Computed properties of Bi2SbAsS4I4 (Pm)

Bi2SbAsS4I4 was modelled from BiSbS2I2 (Pmc21; itself made from SbSeI by substitution) by replacing 50% of the Sb by As in an ordered pattern.

How was it computed?
PBE+D3(BJ): plane-wave DFT (VASP), gave the structure
HSE06@PBE: hybrid DFT (GPAW), at the PBE+D3(BJ) geometry

Computing times, on virtual CPUs of a shared server
Method | k-points | One run
PBE+D3(BJ) (VASP) | 7×3×3 | not given
GLLB-SC (GPAW) | 7×3×3 | 2.4 min on 2 CPUs
HSE06@PBE (GPAW) | 4×2×2 | 3.5 min on 4 CPUs
One run is the wall time to compute the 12-atom cell from scratch, at fixed geometry with those k-points, plus any analysis of its bands, orbitals and charges, which differs between methods.

The HSE06@PBE k-mesh misses a band edge, which was reached by a step of 0.26 eV along the PBE+D3(BJ) bands. Spin-orbit coupling is left out of the properties listed below, though the crystal holds Bi and I. The formation energy's elemental references include the I2 molecule and the S8 molecule.

Where are the atoms?
data_Bi2SbAsS4I4
_symmetry_space_group_name_H-M 'Pm'
_symmetry_Int_Tables_number 6
_cell_length_a 8.448
_cell_length_b 4.042
_cell_length_c 10.146
_cell_angle_alpha 90
_cell_angle_beta 90.13
_cell_angle_gamma 90
loop_
_atom_site_label
_atom_site_fract_x
_atom_site_fract_y
_atom_site_fract_z
S1 0.1681 0 0.2004
S2 0.8467 0.5 0.3025
S3 0.3397 0.5 0.6974
S4 0.6533 0 0.7863
As1 0.6012 0.5 0.6371
Sb1 0.1327 0.5 0.3739
I1 0.9917 0 0.5726
I2 0.0125 0.5 0.9059
I3 0.4991 0 0.4343
I4 0.5182 0.5 0.0859
Bi1 0.3634 0 0.8803
Bi2 0.8734 0 0.1234

What does the calculation predict?
Band gap (eV): PBE+D3(BJ) gives 1.32, HSE06@PBE gives 1.95
Formation energy (eV/atom): PBE+D3(BJ) gives −0.536
Volume per atom (Å³): PBE+D3(BJ) gives 28.87
Harmonic-mean electron mass (m_e): PBE+D3(BJ) gives 0.340

In PBE+D3(BJ) the gap is nearly direct; the valence edge is mainly I p and S p; the conduction edge is mainly As p and Bi p.

What is known of its stability?
At 0 K, the machine-learned potential PET-OMat-S+D3(BJ) finds it unstable, with imaginary vibration at the zone centre (down to 66i cm⁻¹).